Relaxed structures: Zr6PdTe2

One point defect at a time was put into Zr6PdTe2: Zr vacancy (11-fold site); Zr vacancy (12-fold site); Pd-on-Zr antisite (12-fold site). The perfect cell has 27 atoms. Its lattice was held, and the atoms relaxed.

Zr6PdTe2 (P31m), relaxed in r2SCAN:
{"group": "P31m", "cell": {"a": 7.774, "c": 3.764}, "sites": [["Pd", "1a", 0, 0, 0.0004], ["Te", "2b", "1/3", "2/3", 0.5], ["Zr", "3c", 0, 0.4105, 0.9999], ["Zr", "3c", 0, 0.7518, 0.4999]]}

Zr6PdTe2 (P31m), relaxed in PBEsol:
{"group": "P31m", "cell": {"a": 7.702, "c": 3.711}, "sites": [["Pd", "1a", 0, 0, 0.9997], ["Te", "2b", "1/3", "2/3", 0.4999], ["Zr", "3c", 0, 0.2495, 0.5002], ["Zr", "3c", 0, 0.5905, 0]]}

A neutral Zr vacancy (11-fold site) in Zr6PdTe2 (P31m), 27-atom cell, relaxed in r2SCAN:
26
Lattice="-7.774 0 -3.7645 3.887 6.7325 -3.7645 3.887 -6.7325 -3.7645" pbc="T T T"
Zr -1.948 0 -9.379
Pd 0.048 0 -7.555
Zr -1.611 -2.681 -7.525
Zr 3.214 0 -7.522
Pd 7.713 0 -7.537
Zr -1.611 2.681 -7.525
Zr -2.901 -5.054 -5.722
Te -0.008 -4.514 -5.707
Te -0.008 4.514 -5.707
Zr -2.901 5.054 -5.722
Te 3.881 -2.25 -5.65
Te -3.908 -2.216 -5.578
Zr 0.962 -1.661 -5.634
Zr -1.927 0 -5.628
Zr 0.962 1.661 -5.634
Te -3.908 2.216 -5.578
Te 3.881 2.25 -5.65
Zr 2.293 -3.971 -3.76
Zr -1.558 -2.787 -3.774
Zr 3.21 0 -3.763
Zr -1.558 2.787 -3.774
Zr 2.293 3.971 -3.76
Pd 0.005 0 -3.729
Zr -1.974 0 -1.947
Zr 0.973 -1.669 -1.821
Zr 0.973 1.669 -1.821

A neutral Zr vacancy (11-fold site) in Zr6PdTe2 (P31m), 27-atom cell, relaxed in PBEsol:
26
Lattice="-7.7025 0 -3.711 3.8512 6.6705 -3.711 3.8512 -6.6705 -3.711" pbc="T T T"
Zr -1.941 0 -9.248
Zr -1.59 -2.652 -7.418
Pd 0.045 0 -7.447
Zr 3.175 0 -7.413
Pd 7.633 0 -7.435
Zr -1.59 2.652 -7.418
Zr -2.875 -4.998 -5.645
Te -0.009 -4.474 -5.631
Te 3.846 -2.229 -5.569
Zr 0.958 -1.656 -5.554
Zr 0.958 1.656 -5.554
Te 3.846 2.229 -5.569
Te -0.009 4.474 -5.631
Zr -2.875 4.998 -5.645
Te -3.871 -2.194 -5.492
Zr -1.92 0 -5.539
Te -3.871 2.194 -5.492
Zr 2.273 -3.937 -3.707
Zr -1.535 -2.758 -3.722
Pd 0.014 0 -3.674
Zr 3.177 0 -3.709
Zr -1.535 2.758 -3.722
Zr 2.273 3.937 -3.707
Zr -1.97 0 -1.927
Zr 0.971 -1.664 -1.794
Zr 0.971 1.664 -1.794

A neutral Zr vacancy (12-fold site) in Zr6PdTe2 (P31m), 27-atom cell, relaxed in r2SCAN:
26
Lattice="-7.774 0 -3.7645 3.887 6.7325 -3.7645 3.887 -6.7325 -3.7645" pbc="T T T"
Zr -1.896 0 -9.354
Zr -1.565 -2.775 -7.514
Pd 0.054 0 -7.518
Zr 3.154 0 -7.485
Zr -1.565 2.775 -7.514
Zr -2.917 -5.096 -5.719
Te 0.088 -4.586 -5.655
Zr -1.915 0 -5.691
Te 0.088 4.586 -5.655
Zr -2.917 5.096 -5.719
Te -3.867 -2.263 -5.64
Te 3.897 -2.223 -5.648
Zr 0.94 -1.66 -5.569
Zr 0.94 1.66 -5.569
Te 3.897 2.223 -5.648
Te -3.867 2.263 -5.64
Zr -1.548 -2.808 -3.812
Zr -4.602 0 -3.822
Zr -1.548 2.808 -3.812
Zr 2.315 -3.968 -3.738
Zr 3.145 0 -3.747
Zr 2.315 3.968 -3.738
Pd -0.179 0 -3.633
Zr 0.951 -1.673 -1.89
Zr 0.951 1.673 -1.89
Pd -0.184 0 -0.135

A neutral Zr vacancy (12-fold site) in Zr6PdTe2 (P31m), 27-atom cell, relaxed in PBEsol:
26
Lattice="-7.7025 0 -3.711 3.8512 6.6705 -3.711 3.8512 -6.6705 -3.711" pbc="T T T"
Zr -1.887 0 -9.224
Zr -1.542 -2.741 -7.404
Pd 0.054 0 -7.407
Zr 3.113 0 -7.381
Zr -1.542 2.741 -7.404
Zr -2.883 -5.048 -5.645
Te 0.095 -4.555 -5.579
Te -3.83 -2.246 -5.56
Te 3.86 -2.201 -5.566
Zr -1.909 0 -5.606
Te -3.83 2.246 -5.56
Te 3.86 2.201 -5.566
Te 0.095 4.555 -5.579
Zr -2.883 5.048 -5.645
Zr 0.933 -1.655 -5.48
Zr 0.933 1.655 -5.48
Zr -1.528 -2.787 -3.763
Zr -4.571 0 -3.772
Zr -1.528 2.787 -3.763
Zr 2.295 -3.94 -3.685
Zr 3.107 0 -3.689
Zr 2.295 3.94 -3.685
Pd -0.193 0 -3.569
Zr 0.949 -1.669 -1.865
Zr 0.949 1.669 -1.865
Pd -0.193 0 -0.149

A neutral Pd-on-Zr antisite (12-fold site) in Zr6PdTe2 (P31m), 27-atom cell, relaxed in r2SCAN:
27
Lattice="-7.774 0 -3.7645 3.887 6.7325 -3.7645 3.887 -6.7325 -3.7645" pbc="T T T"
Pd 0.005 0 -11.25
Zr 0.975 -1.683 -9.371
Zr -1.912 0 -9.391
Zr 0.975 1.683 -9.371
Zr -1.618 -2.772 -7.504
Pd 0.005 0 -7.513
Zr 3.21 0 -7.506
Zr -1.618 2.772 -7.504
Te 0.038 -4.546 -5.65
Te 3.911 -2.255 -5.656
Zr 0.979 -1.697 -5.67
Zr -1.939 0 -5.664
Zr 0.979 1.697 -5.67
Te 3.911 2.255 -5.656
Te 0.038 4.546 -5.65
Te -3.925 -2.236 -5.638
Te -3.925 2.236 -5.638
Zr 2.318 -4.007 -3.768
Zr -1.569 -2.728 -3.784
Zr -4.613 0 -3.764
Pd -0.004 0 -3.821
Zr 3.15 0 -3.798
Zr -1.569 2.728 -3.784
Zr 2.318 4.007 -3.768
Zr 0.895 -1.619 -1.897
Pd -1.91 0 -1.875
Zr 0.895 1.619 -1.897

A neutral Pd-on-Zr antisite (12-fold site) in Zr6PdTe2 (P31m), 27-atom cell, relaxed in PBEsol:
27
Lattice="-7.7025 0 -3.711 3.8512 6.6705 -3.711 3.8512 -6.6705 -3.711" pbc="T T T"
Pd 0.001 0 -11.095
Zr -1.903 0 -9.256
Zr 0.972 -1.672 -9.239
Zr 0.972 1.672 -9.239
Zr -1.599 -2.738 -7.396
Pd 0.001 0 -7.4
Zr 3.167 0 -7.403
Zr -1.599 2.738 -7.396
Te 0.043 -4.51 -5.572
Te -3.888 -2.218 -5.557
Te 3.876 -2.235 -5.575
Zr 0.974 -1.696 -5.585
Zr -1.935 0 -5.581
Zr 0.974 1.696 -5.585
Te -3.888 2.218 -5.557
Te 3.876 2.235 -5.575
Te 0.043 4.51 -5.572
Pd -0.005 0 -3.768
Zr 2.304 -3.98 -3.714
Zr -1.544 -2.698 -3.733
Zr -4.585 0 -3.711
Zr 3.11 0 -3.741
Zr -1.544 2.698 -3.733
Zr 2.304 3.98 -3.714
Zr 0.893 -1.613 -1.872
Pd -1.915 0 -1.854
Zr 0.893 1.613 -1.872
